Relaxed structures from a DFT study of Re on La's site in La2O3 (P-3m1)

They can include metastable forms and reference structures, such as a clean host or a free molecule. Learned potentials proposed many of the starting structures, and made any amorphous part.

A periodic cell (La23O36Re, charge -3, net moment 1 μB), relaxed in DD-RSH-CAM:
60
Lattice="7.8705 0 -6.1266 -3.9353 6.8161 -6.1266 3.9353 6.8161 6.1266" pbc="T T T"
O 3.918 9.039 -8.55
O 1.986 5.67 -8.33
O 5.908 5.703 -8.316
La 2.003 7.958 -7.76
La 5.919 8.031 -7.752
La 3.941 4.538 -7.674
O 5.557 3.58 -6.256
O 3.917 6.896 -6.157
O 5.831 10.134 -6.224
O 2.133 10.194 -6.217
O 0.038 6.623 -6.114
O 7.845 6.87 -6.131
La 3.92 9.082 -4.65
La 3.913 2.313 -4.563
La -1.979 5.628 -4.624
La 1.888 5.691 -4.567
La 5.845 5.67 -4.634
La 7.885 9.014 -4.621
La -0.034 9.181 -4.602
La 5.963 12.527 -4.638
Re 8.915 2.862 -4.166
O 7.772 4.579 -4.09
O -1.919 7.857 -4.098
O 5.889 7.94 -3.973
O 7.87 11.293 -3.973
O 3.99 11.37 -3.996
O 5.616 1.003 -3.944
O 3.871 4.58 -3.883
O 1.994 7.916 -3.922
O -0.005 4.508 -3.844
O 5.898 5.658 -2.204
O 3.945 9.103 -2.211
O 7.839 9.062 -2.216
O 2.03 12.524 -2.167
O 1.93 5.664 -2.073
O 9.79 5.774 -2.137
O 0.107 9.069 -2.144
O -0.021 2.275 -2.049
O 3.891 2.283 -2.041
La 7.899 4.452 -1.64
La -0.055 11.38 -1.606
La 3.942 4.556 -1.474
La 5.895 7.924 -1.542
La 2.007 7.954 -1.506
La 3.968 11.371 -1.532
La 1.896 1.108 -1.374
La -0.055 4.544 -1.392
La 9.791 7.984 -1.447
O 4.041 6.879 -0.058
O 0.01 13.265 -0.14
O 7.766 6.921 -0.034
O 5.837 10.246 0.017
O 2.095 3.493 0.085
O 2.067 10.165 0.055
La 1.988 5.591 1.534
La 6.024 5.778 1.528
La 3.92 9.096 1.579
O 4.12 4.665 2.124
O 1.984 7.987 2.231
O 5.88 8.002 2.269

A periodic cell (La23O36Re, charge -4, net moment 2 μB), relaxed in DD-RSH-CAM:
60
Lattice="7.8705 0 -6.1266 -3.9353 6.8161 -6.1266 3.9353 6.8161 6.1266" pbc="T T T"
O 1.863 5.714 -8.319
O 6.017 5.835 -8.239
La 2.18 8.019 -7.671
La 3.978 4.633 -7.623
La 5.955 8.053 -7.584
O 4.057 9.286 -7.036
O 5.736 3.736 -6.333
O 3.848 6.593 -6.069
O 6.467 10.312 -5.995
O -0.265 6.887 -5.939
O 5.856 1.031 -5.014
La 3.925 9.052 -4.685
La -0.085 9.184 -4.664
La 3.929 2.274 -4.629
La 5.846 5.583 -4.637
La 1.9 5.695 -4.627
La 7.93 9.051 -4.555
La 6.088 12.355 -4.626
La -2.026 5.858 -4.51
Re 7.606 1.493 -4.134
O 1.952 7.984 -4.058
O 3.993 11.3 -4.08
O 3.817 4.477 -3.988
O 5.89 7.942 -4.05
O -0.05 4.547 -3.894
O 7.918 4.957 -3.935
O -2.215 8.264 -3.817
O 8.012 11.269 -3.822
O 4.025 2.096 -2.284
O 5.775 5.705 -2.28
O 0.022 9.067 -2.277
O 2.097 12.485 -2.29
O 1.936 5.718 -2.236
O 3.932 9.091 -2.215
O 0.02 2.294 -2.099
O 7.873 9.035 -2.066
O 9.854 5.748 -2.008
La 3.898 4.455 -1.575
La 7.786 4.671 -1.649
La 5.876 7.915 -1.554
La 1.954 7.963 -1.559
La 3.936 11.315 -1.584
La 1.986 1.097 -1.488
La 0.089 11.365 -1.503
La 0.011 4.548 -1.448
La 9.894 8.022 -1.345
O 2.242 3.503 -0.205
O 7.475 6.672 -0.158
O 0.338 13.302 -0.166
O 0.143 6.966 -0.071
O 2.038 10.124 -0.077
O 3.916 6.889 -0.012
O 5.796 10.263 0.01
O 5.535 3.581 0.054
La 5.903 5.67 1.454
La 3.942 9.138 1.533
La 2.014 5.767 1.565
O 3.895 4.612 2.231
O 2.054 7.979 2.249
O 5.88 7.987 2.162

A periodic cell (La23O36Re, charge +2, net moment 2 μB), relaxed in HSE06:
60
Lattice="7.8705 0 -6.1266 -3.9353 6.8161 -6.1266 3.9353 6.8161 6.1266" pbc="T T T"
O 5.908 5.732 -8.414
O 3.938 9.075 -8.384
O 1.878 5.755 -8.332
La 3.909 4.554 -7.698
La 1.944 7.979 -7.557
La 5.848 7.896 -7.543
O 5.584 3.564 -6.323
O 3.979 6.825 -6.177
O 2.028 3.433 -6.126
O 2.035 10.146 -6.147
O 5.785 10.189 -6.145
O 7.83 6.613 -6.05
O -0.026 6.929 -6.039
O 7.874 0.702 -5.801
La 3.909 2.338 -4.683
La 5.904 5.584 -4.661
La -1.949 5.659 -4.648
La 1.956 5.663 -4.584
La 7.88 9.037 -4.623
La 0.005 9.079 -4.618
La 5.81 12.508 -4.559
La 3.934 9.064 -4.541
Re 7.878 1.967 -4.287
O 7.909 3.814 -4.327
O 7.822 11.4 -4.119
O 6.145 1.288 -3.996
O -0.039 4.541 -4.014
O 3.933 4.574 -3.954
O 5.897 7.89 -3.992
O -2.205 8.079 -3.971
O 1.98 7.944 -3.921
O 3.89 11.359 -3.888
O 4.014 2.225 -2.286
O 6.091 5.618 -2.265
O 7.855 9.064 -2.261
O -0.022 2.301 -2.218
O 9.824 5.64 -2.16
O 1.93 5.654 -2.175
O -0.05 8.988 -2.126
O 3.962 9.047 -2.098
O 1.886 12.556 -1.996
La 5.95 7.895 -1.575
La 1.997 1.276 -1.482
La -0.052 4.54 -1.513
La 3.979 4.522 -1.537
La 1.977 7.894 -1.517
La 9.835 8.013 -1.529
La -0.014 11.217 -1.515
La 3.898 11.348 -1.479
La 7.912 4.489 -1.389
O 2.408 3.445 -0.104
O 1.936 10.204 -0.019
O 3.934 6.652 0.06
O 7.941 6.811 0.074
La 2.051 5.597 1.48
La 3.928 9.072 1.5
La 5.871 5.729 1.613
O 1.972 7.883 2.12
O 5.902 7.979 2.162
O 3.979 4.494 2.27

A periodic cell (La23O36Re, charge +2, atomic moments summing to 1.9 μB), relaxed in r2SCAN:
60
Lattice="7.8705 0 -6.1266 -3.9353 6.8161 -6.1266 3.9353 6.8161 6.1266" pbc="T T T"
O 5.904 5.774 -8.412
O 1.934 5.871 -8.389
O 3.944 9.094 -8.381
La 3.932 4.592 -7.66
La 5.895 7.919 -7.552
La 1.998 8.009 -7.511
O 5.667 3.758 -6.228
O 5.876 10.258 -6.176
O 2.111 3.483 -6.068
O -0.025 6.876 -6.058
O 3.971 6.9 -6.14
O 2.053 10.137 -6.137
O 7.789 6.74 -6.043
La -2.009 5.631 -4.689
La 5.985 12.55 -4.666
La 3.977 2.373 -4.649
La 5.907 5.686 -4.619
La 0.037 9.006 -4.574
La 7.887 9.088 -4.595
La 1.946 5.627 -4.524
La 3.96 9.098 -4.545
O 6.484 1.513 -4.335
Re 8.119 2.424 -4.306
O 7.873 4.283 -3.974
O -0.021 4.53 -3.967
O -2.214 8.076 -4.004
O 7.846 11.347 -3.957
O 3.995 11.386 -3.991
O 3.956 4.596 -3.851
O 1.991 7.915 -3.889
O 5.905 7.962 -3.916
O 9.789 5.663 -2.284
O 1.995 12.497 -2.26
O -0.015 2.24 -2.221
O 3.979 2.274 -2.154
O -0.023 8.981 -2.208
O 7.915 9.074 -2.174
O 6.01 5.684 -2.117
O 3.959 9.135 -2.091
O 1.959 5.588 -1.993
La 0.005 11.335 -1.569
La 3.962 11.431 -1.561
La 1.917 1.11 -1.521
La -0.128 4.5 -1.474
La 4.058 4.595 -1.497
La 1.994 7.934 -1.469
La 9.867 7.918 -1.501
La 5.951 7.99 -1.5
La 7.941 4.527 -1.41
O 0.032 13.3 -0.192
O 3.967 6.802 -0.014
O 1.913 10.27 -0.004
O 8.051 6.875 0.072
O 1.374 3.07 0.307
La 1.969 5.709 1.468
La 5.945 5.713 1.495
La 3.952 9.091 1.487
O 3.921 4.486 2.004
O 1.987 7.922 2.108
O 5.962 7.992 2.118

A periodic cell (La23O36Re, charge -3, atomic moments summing to 1 μB), relaxed in r2SCAN:
60
Lattice="7.8705 0 -6.1266 -3.9353 6.8161 -6.1266 3.9353 6.8161 6.1266" pbc="T T T"
O 3.914 9.041 -8.572
O 1.984 5.675 -8.333
O 5.915 5.688 -8.304
La 2.001 7.96 -7.751
La 3.933 4.533 -7.667
La 5.911 8.008 -7.736
O 5.575 3.564 -6.239
O 3.913 6.885 -6.16
O 5.841 10.14 -6.224
O 2.12 10.2 -6.215
O 1.911 3.43 -6.108
O 0.039 6.647 -6.12
O 7.834 6.863 -6.129
La 3.923 9.088 -4.655
La 5.971 12.536 -4.655
La 3.928 2.312 -4.568
La -1.969 5.618 -4.633
La 1.893 5.691 -4.576
La 5.836 5.676 -4.639
La 7.881 9.021 -4.628
La -0.025 9.163 -4.631
Re 8.911 2.86 -4.202
O 7.751 4.559 -4.085
O -1.951 7.846 -4.096
O 5.668 1.028 -3.967
O 5.885 7.946 -3.973
O 7.873 11.295 -3.982
O 3.994 11.373 -4.005
O 3.871 4.584 -3.884
O 1.993 7.924 -3.931
O -0.001 4.506 -3.842
O 5.893 5.666 -2.191
O 0.087 9.062 -2.152
O 3.939 9.102 -2.205
O 7.849 9.056 -2.206
O 2.028 12.529 -2.164
O -0.018 2.267 -2.058
O 1.916 5.666 -2.07
O 9.799 5.772 -2.127
O 3.895 2.281 -2.038
La 7.889 4.468 -1.618
La -0.041 11.373 -1.609
La 3.929 4.56 -1.457
La 1.997 7.949 -1.495
La 5.895 7.933 -1.52
La 3.965 11.373 -1.527
La 1.897 1.122 -1.355
La -0.05 4.518 -1.365
La 9.812 7.993 -1.406
O 0.028 13.281 -0.133
O 4.025 6.883 -0.046
O 7.781 6.911 -0.03
O 2.052 10.17 0.044
O 2.083 3.491 0.058
La 1.986 5.613 1.522
La 6.017 5.774 1.518
La 3.927 9.093 1.569
O 4.108 4.651 2.11
O 1.98 7.984 2.234
O 5.888 8.002 2.269

A periodic cell (La23O36Re, charge +2, net moment 2 μB), relaxed in DD-RSH-CAM:
60
Lattice="7.8705 0 -6.1266 -3.9353 6.8161 -6.1266 3.9353 6.8161 6.1266" pbc="T T T"
O 5.907 5.727 -8.418
O 3.94 9.08 -8.383
O 1.871 5.756 -8.326
La 3.906 4.551 -7.698
La 1.948 7.986 -7.562
La 5.841 7.894 -7.548
O 5.566 3.568 -6.316
O 3.99 6.824 -6.173
O 2.032 3.432 -6.122
O 2.042 10.139 -6.149
O 5.78 10.191 -6.145
O 7.826 6.602 -6.047
O -0.036 6.939 -6.033
O 7.876 0.748 -5.818
La 3.91 2.34 -4.68
La 5.903 5.586 -4.66
La -1.951 5.657 -4.645
La 1.957 5.661 -4.578
La 7.882 9.04 -4.619
La 0.003 9.073 -4.618
La 3.932 9.064 -4.539
La 5.801 12.505 -4.549
Re 7.879 1.969 -4.282
O 7.91 3.802 -4.334
O 7.819 11.402 -4.117
O 6.165 1.277 -3.983
O -0.04 4.545 -4.016
O 5.898 7.895 -3.99
O -2.222 8.07 -3.96
O 3.93 4.575 -3.95
O 1.984 7.939 -3.919
O 3.886 11.357 -3.882
O 4.017 2.225 -2.292
O 6.094 5.624 -2.267
O 7.857 9.063 -2.263
O -0.024 2.309 -2.227
O 9.829 5.639 -2.168
O 1.927 5.65 -2.175
O -0.051 8.982 -2.129
O 3.959 9.045 -2.098
O 1.883 12.557 -1.999
La 5.95 7.898 -1.585
La 1.996 1.281 -1.487
La -0.059 4.545 -1.519
La 3.982 4.521 -1.54
La 1.975 7.891 -1.526
La 9.838 8.012 -1.535
La -0.014 11.209 -1.524
La 3.894 11.348 -1.482
La 7.915 4.489 -1.394
O 2.433 3.436 -0.102
O 1.933 10.206 -0.022
O 3.928 6.64 0.067
O 7.953 6.809 0.078
La 2.06 5.598 1.479
La 3.93 9.073 1.506
La 5.869 5.731 1.621
O 1.975 7.886 2.12
O 5.899 7.978 2.161
O 3.984 4.49 2.272

A periodic cell (La23O36Re, charge +3, atomic moments summing to 0.9 μB), relaxed in r2SCAN:
60
Lattice="7.8705 0 -6.1266 -3.9353 6.8161 -6.1266 3.9353 6.8161 6.1266" pbc="T T T"
O 1.897 5.943 -8.455
O 3.892 9.111 -8.505
O 5.853 5.815 -8.439
La 3.891 4.637 -7.683
La 5.87 7.928 -7.533
La 1.906 7.996 -7.394
O 5.624 3.856 -6.241
O 3.927 6.946 -6.16
O 5.812 10.278 -6.175
O 2.077 3.521 -6.057
O 7.738 6.768 -6.063
O -0.013 6.913 -6.101
O 2.019 10.16 -6.15
O 6.591 1.605 -4.783
La 3.88 2.423 -4.688
La -2.061 5.641 -4.717
La 5.926 12.499 -4.706
La 5.864 5.71 -4.626
La 7.858 9.101 -4.595
La 1.905 5.638 -4.5
La 0.012 9.023 -4.546
La 3.929 9.11 -4.534
Re 8.07 2.438 -4.308
O 7.846 4.284 -3.958
O -0.071 4.56 -3.978
O -2.262 8.121 -3.978
O 3.96 11.389 -4
O 7.806 11.357 -3.974
O 3.92 4.62 -3.861
O 1.956 7.931 -3.89
O 5.877 7.982 -3.919
O 9.761 5.683 -2.29
O 1.974 12.504 -2.296
O -0.032 2.27 -2.22
O 3.976 2.272 -2.216
O -0.06 8.992 -2.2
O 7.888 9.101 -2.162
O 5.977 5.701 -2.125
O 3.93 9.149 -2.084
O 1.922 5.584 -1.985
La 1.891 1.098 -1.573
La -0.015 11.351 -1.586
La 3.934 11.444 -1.584
La -0.195 4.543 -1.505
La 4.035 4.603 -1.517
La 1.967 7.941 -1.468
La 9.844 7.939 -1.52
La 5.923 8.005 -1.512
La 7.907 4.578 -1.408
O 0.079 13.29 -0.215
O 3.914 6.808 -0.009
O 8.015 6.856 0.044
O 1.888 10.288 -0.012
O 1.291 3.064 0.362
La 1.956 5.747 1.454
La 5.903 5.722 1.468
La 3.908 9.122 1.475
O 3.878 4.489 1.993
O 1.954 7.944 2.107
O 5.917 8.009 2.087
